Orthorhombic TiMnRh2 from first principles

TiMnRh2 was derived from ScMnRh2 (P4/mmm) by replacing Sc by Ti.

PBEsol: plane-wave DFT (GPAW), gave the structure
PET-OMat-S: machine-learned potential, relaxed for itself
r2SCAN: meta-GGA DFT (VASP), at the PBEsol geometry
MS0: meta-GGA DFT (VASP), at the PBEsol geometry

Computing times, on virtual CPUs of a shared AMD EPYC server
Method | k-points | One run
PBEsol (GPAW) | 11×10×5 | 5.3 min on 8 CPUs
r2SCAN (VASP) | 11×10×5 | not given
MS0 (VASP) | 11×10×5 | not given
PET-OMat-S | n/a | under 1 s on 1 CPU
PBEsol+DMFT (w2dynamics) | 12×10×10 | not given
One run is the wall time to compute the 8-atom cell from scratch, at fixed geometry with those k-points, plus any analysis of its bands, orbitals and charges, which differs between methods. DMFT's k-points and times are for primitive cells, which can have fewer atoms, and one run covers its bands and all the iterations of its loop.

To within 0.02 Å, the relaxed crystal has the higher symmetry P4/mmm. In a test of crystals so near a higher symmetry, about one in twenty had stopped over 1 meV per atom short of its minimum. The formation energy's elemental references include antiferromagnetic fcc Mn. MS0 is the first meta-GGA “made simple”. The density of states is a broadened average over interpolated bands, and can be 20% or more from the value at the Fermi level itself. Bulk TiMnRh2 was computed with one antiparallel order, which can lower its symmetry. At its relaxed geometry under PBEsol, the parallel order ends about 105 meV per magnetic atom higher, and no other order was tried.

{"space_group": "Pmmm (No. 47)", "abc_angstrom": [3.462, 3.984, 4.002], "angles": [90, 90, 90], "sites": [["Ti", "1a", 0, 0, 0], ["Mn", "1g", 0, 0.5, 0.5], ["Rh", "1d", 0.5, 0, 0.5], ["Rh", "1f", 0.5, 0.5, 0]]}

Formation energy (eV/atom): PBEsol gives −0.526, PET-OMat-S gives −0.563
Volume per atom (Å³): PBEsol gives 13.80, PET-OMat-S gives 14.39
Bulk modulus (GPa): PET-OMat-S gives 148
Density of states within 0.4 eV of E_F (states/eV per atom): PBEsol gives 0.69, r2SCAN gives 0.40, MS0 gives 0.39

It has no band gap in PBEsol, and the states at the Fermi level are mainly Rh d and Mn d. Dynamical mean-field theory (PBEsol+DMFT in w2dynamics; U = 6 eV and J = 0.76 eV on Mn d; U = 4.5 eV and J = 0.67 eV on Rh d; U = 3.7 eV and J = 0.57 eV on Ti d) describes the paramagnet at 600 K. Such results depend on U and J. The paramagnet is a bad metal, in which d electrons of Mn scatter too strongly to form quasiparticles, so it has no mass enhancement. It has unscreened d moments of up to 3.6 μB.

At 0 K, PET-OMat-S finds no imaginary vibration in a supercell of 64 atoms.